Relaxed structures: TaNbO5

In TaNbO5, every Nb atom was replaced by V or Sb. Each began in the structure of TaNbO5, and the atoms and the lattice relaxed within its symmetry.

TaVO5 (Pm), unstable to distortion according to a learned potential, relaxed in PBE (VASP):
{"group": "Pm", "cell": {"a": 3.838, "b": 3.679, "c": 6.52, "beta": 100.89}, "sites": [["O", "1a", 0.2886, 0, 0.1374], ["O", "1a", 0.7126, 0, 0.8787], ["O", "1a", 0.9521, 0, 0.4888], ["O", "1b", 0.2186, 0.5, 0.7479], ["O", "1b", 0.8023, 0.5, 0.2], ["Ta", "1a", 0.1802, 0, 0.8177], ["V", "1a", 0.8457, 0, 0.2296]]}

TaSbO5 (Pm), relaxed in PBE (VASP):
{"group": "Pm", "cell": {"a": 3.895, "b": 3.865, "c": 6.829, "beta": 105.77}, "sites": [["O", "1a", 0.3086, 0, 0.1241], ["O", "1a", 0.6929, 0, 0.8768], ["O", "1a", 0.9874, 0, 0.5005], ["O", "1b", 0.1697, 0.5, 0.7976], ["O", "1b", 0.8542, 0.5, 0.2146], ["Sb", "1a", 0.8449, 0, 0.2012], ["Ta", "1a", 0.1422, 0, 0.7852]]}

TaVO5 (Pm), held on the lattice of TaNbO5, relaxed in PBE (VASP):
{"group": "Pm", "cell": {"a": 3.867, "b": 3.881, "c": 6.839, "beta": 105.85}, "sites": [["O", "1a", 0.1962, 0, 0.8691], ["O", "1a", 0.4923, 0, 0.5188], ["O", "1a", 0.8208, 0, 0.1322], ["O", "1b", 0.3685, 0.5, 0.2258], ["O", "1b", 0.6563, 0.5, 0.7978], ["Ta", "1a", 0.344, 0, 0.1832], ["V", "1a", 0.6221, 0, 0.7731]]}
